Relaxed structures: Ga2Al2P3As

One point defect at a time was put into Ga2Al2P3As: Al vacancy; Ga-on-Al antisite; Al-on-P antisite (site 1 of 2). The perfect cell has 32 atoms. Its lattice was held, and the atoms relaxed.

Ga2Al2P3As (Pmm2), relaxed in PBE (VASP):
{"group": "Pmm2", "cell": {"a": 3.936, "b": 7.871, "c": 5.557}, "sites": [["Al", "2h", 0.5, 0.2428, 0.4953], ["As", "1d", 0.5, 0.5, 0.7481], ["Ga", "1a", 0, 0, 0.9961], ["Ga", "1b", 0, 0.5, 0.0132], ["P", "1c", 0.5, 0, 0.7491], ["P", "2g", 0, 0.2459, 0.2515]]}

A neutral Al vacancy in Ga2Al2P3As (Pmm2), 32-atom cell, spin-polarized, relaxed in PBE (VASP):
31
Lattice="0 7.8711 5.5568 0 -7.8711 5.5568 7.8712 0 5.5568" pbc="T T T"
P 0 -1.939 1.399
P 0.003 1.934 1.401
Al 1.968 -1.908 2.761
P 1.968 0.023 4.174
Ga 0.007 -0.03 5.56
Ga 3.929 -0.03 5.56
Ga 0.044 3.955 5.603
Ga 3.892 3.955 5.603
Ga 0.013 -3.919 5.67
Ga 3.923 -3.919 5.67
P 0.014 1.935 6.94
P 3.922 1.935 6.94
P 0.025 -1.95 6.983
P 3.91 -1.95 6.983
Al 1.968 -5.902 8.323
Al 5.882 -1.912 8.303
Al 1.968 1.84 8.313
Al 5.893 1.908 8.308
As 1.968 -3.751 9.601
As 5.897 -3.931 9.723
P 1.968 -0.095 9.693
P 5.895 -0.006 9.727
As 1.968 3.907 9.718
As 5.91 3.94 9.722
P 5.912 7.865 9.727
Ga 0.033 -0.017 11.072
Ga 3.903 -0.017 11.072
P 3.936 -1.939 12.513
P 3.933 1.934 12.515
Al 5.925 -1.912 13.86
Al 5.913 1.908 13.865

A neutral Ga-on-Al antisite in Ga2Al2P3As (Pmm2), 32-atom cell, relaxed in PBE (VASP):
32
Lattice="0 7.8711 5.5568 0 -7.8711 5.5568 7.8712 0 5.5568" pbc="T T T"
P 0 -1.935 1.397
P 0 1.936 1.396
Al 1.968 1.909 2.749
Al 1.968 -1.911 2.753
P 1.968 0.001 4.163
As 1.968 3.928 4.162
Ga 0 -0.001 5.535
Ga 3.935 -0.001 5.535
Ga 0 -3.935 5.63
Ga 3.935 -3.935 5.63
Ga 3.937 3.937 5.631
P 3.939 -1.936 6.951
P 0 1.935 6.954
P 3.936 1.935 6.954
Ga 1.968 -1.913 8.312
Al 5.903 -1.91 8.31
Al 1.968 1.912 8.307
Al 5.904 1.911 8.309
As 5.903 -3.935 9.714
P 1.968 0.005 9.721
P 5.903 0 9.72
As 1.968 3.935 9.714
As 5.904 3.936 9.714
Ga 0.001 0 11.091
Ga 3.935 0 11.091
Ga 7.87 3.937 11.188
P 3.936 -1.935 12.511
P 7.868 -1.936 12.507
P 3.936 1.936 12.51
Al 5.904 -1.91 13.867
Al 5.903 1.911 13.866
P 5.904 0 15.277

A neutral Al-on-P antisite (site 1 of 2) in Ga2Al2P3As (Pmm2), 32-atom cell, spin-polarized, relaxed in PBE (VASP):
{"group": "Fmm2", "cell": {"a": 15.742, "b": 15.742, "c": 11.114}, "sites": [["Al", "4a", 0, 0, 0.7347], ["Al", "8d", 0.1193, 0, 0.8976], ["Al", "8d", 0.1242, 0, 0.3759], ["Al", "16e", 0.1216, 0.2482, 0.8741], ["As", "8b", 0.25, 0.25, 0.2501], ["As", "8d", 0.2417, 0, 0.7513], ["Ga", "8c", 0, 0.125, 0.1322], ["Ga", "8c", 0, 0.1294, 0.6179], ["Ga", "16e", 0.247, 0.1258, 0.6188], ["P", "4a", 0, 0, 0.2522], ["P", "8c", 0, 0.25, 0.2488], ["P", "16e", 0.1234, 0.1276, 0.0059], ["P", "16e", 0.1246, 0.1273, 0.4926]]}
